Relaxed structures: Hf3Zr4N7

In Hf3Zr4N7, one N atom in 14 (next to 6 Zr) was replaced by C, O or F. All runs used one cell of 28 atoms, in which the atoms and the lattice relaxed.

Hf3Zr4N7 (P-1), relaxed in r2SCAN:
{"group": "P-1", "cell": {"a": 3.215, "b": 7.211, "c": 7.924, "alpha": 68.6, "beta": 89.99, "gamma": 77.15}, "sites": [["Hf", "1d", 0.5, 0, 0], ["Hf", "2i", 0.2159, 0.5693, 0.1444], ["N", "1f", 0.5, 0, 0.5], ["N", "2i", 0.0722, 0.8555, 0.2067], ["N", "2i", 0.2163, 0.5676, 0.6492], ["N", "2i", 0.3554, 0.2892, 0.0653], ["Zr", "2i", 0.0694, 0.8597, 0.7129], ["Zr", "2i", 0.3576, 0.2843, 0.5703]]}

Hf3Zr4N7 (P-1), relaxed in PBE:
{"group": "P-1", "cell": {"a": 3.226, "b": 7.234, "c": 7.946, "alpha": 68.61, "beta": 90.0, "gamma": 77.14}, "sites": [["Hf", "1d", 0.5, 0, 0], ["Hf", "2i", 0.2157, 0.5695, 0.1442], ["N", "1f", 0.5, 0, 0.5], ["N", "2i", 0.0721, 0.8557, 0.2081], ["N", "2i", 0.2159, 0.5683, 0.6481], ["N", "2i", 0.3557, 0.2887, 0.0662], ["Zr", "2i", 0.0698, 0.8593, 0.713], ["Zr", "2i", 0.3575, 0.2846, 0.5704]]}

C substituting for N (next to 6 Zr) in Hf3Zr4N7 (P-1), 1 in 14, relaxed in r2SCAN:
{"group": "P-1", "cell": {"a": 6.455, "b": 7.224, "c": 8.558, "alpha": 114.88, "beta": 100.88, "gamma": 102.91}, "sites": [["C", "1g", 0, 0.5, 0.5], ["Hf", "2i", 0.035, 0.2876, 0.8544], ["Hf", "2i", 0.2493, 0.9989, 0.9982], ["Hf", "2i", 0.464, 0.7128, 0.144], ["N", "1h", 0.5, 0.5, 0.5], ["N", "2i", 0.0681, 0.0609, 0.2061], ["N", "2i", 0.146, 0.6471, 0.9369], ["N", "2i", 0.2183, 0.2167, 0.6499], ["N", "2i", 0.2858, 0.7857, 0.3515], ["N", "2i", 0.3542, 0.3536, 0.0636], ["N", "2i", 0.4346, 0.9396, 0.7936], ["Zr", "2i", 0.1051, 0.8517, 0.5691], ["Zr", "2i", 0.1766, 0.4285, 0.2876], ["Zr", "2i", 0.3189, 0.5733, 0.7121], ["Zr", "2i", 0.3944, 0.1469, 0.4297]]}

C substituting for N (next to 6 Zr) in Hf3Zr4N7 (P-1), 1 in 14, relaxed in PBE:
{"group": "P-1", "cell": {"a": 6.475, "b": 7.247, "c": 8.582, "alpha": 114.9, "beta": 100.88, "gamma": 102.9}, "sites": [["C", "1g", 0, 0.5, 0.5], ["Hf", "2i", 0.0351, 0.2872, 0.8547], ["Hf", "2i", 0.2496, 0.9993, 0.9986], ["Hf", "2i", 0.4641, 0.7129, 0.144], ["N", "1h", 0.5, 0.5, 0.5], ["N", "2i", 0.0686, 0.0626, 0.2075], ["N", "2i", 0.1456, 0.6465, 0.9356], ["N", "2i", 0.2176, 0.2167, 0.6488], ["N", "2i", 0.2856, 0.7855, 0.3524], ["N", "2i", 0.3545, 0.3539, 0.0643], ["N", "2i", 0.4335, 0.9379, 0.7922], ["Zr", "2i", 0.1053, 0.8525, 0.5694], ["Zr", "2i", 0.1771, 0.4284, 0.2874], ["Zr", "2i", 0.3195, 0.573, 0.7123], ["Zr", "2i", 0.3941, 0.1462, 0.4296]]}

O substituting for N (next to 6 Zr) in Hf3Zr4N7 (P-1), 1 in 14, relaxed in r2SCAN:
{"group": "P-1", "cell": {"a": 6.431, "b": 7.209, "c": 8.553, "alpha": 114.92, "beta": 100.81, "gamma": 102.88}, "sites": [["Hf", "2i", 0.0359, 0.2855, 0.8567], ["Hf", "2i", 0.249, 0.9991, 0.0015], ["Hf", "2i", 0.4664, 0.7173, 0.1456], ["N", "1h", 0.5, 0.5, 0.5], ["N", "2i", 0.0655, 0.0622, 0.2073], ["N", "2i", 0.144, 0.643, 0.9317], ["N", "2i", 0.2166, 0.2224, 0.65], ["N", "2i", 0.2811, 0.7808, 0.3501], ["N", "2i", 0.3548, 0.3546, 0.0635], ["N", "2i", 0.4298, 0.9343, 0.7924], ["O", "1g", 0, 0.5, 0.5], ["Zr", "2i", 0.1092, 0.8687, 0.5727], ["Zr", "2i", 0.1866, 0.4233, 0.2821], ["Zr", "2i", 0.3335, 0.5738, 0.7178], ["Zr", "2i", 0.3933, 0.1456, 0.4302]]}

O substituting for N (next to 6 Zr) in Hf3Zr4N7 (P-1), 1 in 14, relaxed in PBE:
{"group": "P-1", "cell": {"a": 6.455, "b": 7.236, "c": 8.575, "alpha": 65.07, "beta": 67.93, "gamma": 77.1}, "sites": [["Hf", "2i", 0.0359, 0.5707, 0.1433], ["Hf", "2i", 0.249, 0.0024, 0.9992], ["Hf", "2i", 0.4661, 0.4282, 0.8549], ["N", "1f", 0.5, 0, 0.5], ["N", "2i", 0.0667, 0.1448, 0.7915], ["N", "2i", 0.1437, 0.2882, 0.0689], ["N", "2i", 0.2159, 0.428, 0.3517], ["N", "2i", 0.282, 0.5691, 0.6486], ["N", "2i", 0.3549, 0.7104, 0.9351], ["N", "2i", 0.4297, 0.8582, 0.2088], ["O", "1b", 0, 0, 0.5], ["Zr", "2i", 0.1097, 0.7048, 0.4271], ["Zr", "2i", 0.186, 0.8579, 0.7178], ["Zr", "2i", 0.3324, 0.1447, 0.2822], ["Zr", "2i", 0.3938, 0.2842, 0.5699]]}

F substituting for N (next to 6 Zr) in Hf3Zr4N7 (P-1), 1 in 14, relaxed in r2SCAN:
{"group": "P-1", "cell": {"a": 6.456, "b": 7.233, "c": 8.577, "alpha": 114.84, "beta": 100.85, "gamma": 102.93}, "sites": [["F", "1g", 0, 0.5, 0.5], ["Hf", "2i", 0.0344, 0.2856, 0.8557], ["Hf", "2i", 0.2472, 0.9966, 0.0002], ["Hf", "2i", 0.4659, 0.7197, 0.1458], ["N", "1h", 0.5, 0.5, 0.5], ["N", "2i", 0.0652, 0.0625, 0.2083], ["N", "2i", 0.1438, 0.6423, 0.9315], ["N", "2i", 0.2175, 0.228, 0.6506], ["N", "2i", 0.2803, 0.7791, 0.3509], ["N", "2i", 0.3533, 0.3536, 0.0592], ["N", "2i", 0.4292, 0.9331, 0.7921], ["Zr", "2i", 0.1141, 0.883, 0.5754], ["Zr", "2i", 0.1925, 0.4189, 0.273], ["Zr", "2i", 0.3465, 0.5788, 0.7268], ["Zr", "2i", 0.3941, 0.1466, 0.4303]]}

F substituting for N (next to 6 Zr) in Hf3Zr4N7 (P-1), 1 in 14, relaxed in PBE:
{"group": "P-1", "cell": {"a": 6.487, "b": 7.261, "c": 8.6, "alpha": 114.89, "beta": 100.87, "gamma": 102.96}, "sites": [["F", "1g", 0, 0.5, 0.5], ["Hf", "2i", 0.0343, 0.2864, 0.8558], ["Hf", "2i", 0.2469, 0.9952, 0.9992], ["Hf", "2i", 0.4654, 0.7194, 0.1454], ["N", "1h", 0.5, 0.5, 0.5], ["N", "2i", 0.0665, 0.064, 0.2094], ["N", "2i", 0.1432, 0.642, 0.9302], ["N", "2i", 0.2165, 0.2251, 0.6486], ["N", "2i", 0.2813, 0.7813, 0.3525], ["N", "2i", 0.3535, 0.3533, 0.0608], ["N", "2i", 0.4288, 0.9312, 0.7907], ["Zr", "2i", 0.115, 0.883, 0.5761], ["Zr", "2i", 0.1922, 0.4201, 0.2729], ["Zr", "2i", 0.3455, 0.5773, 0.7268], ["Zr", "2i", 0.3948, 0.1477, 0.4302]]}
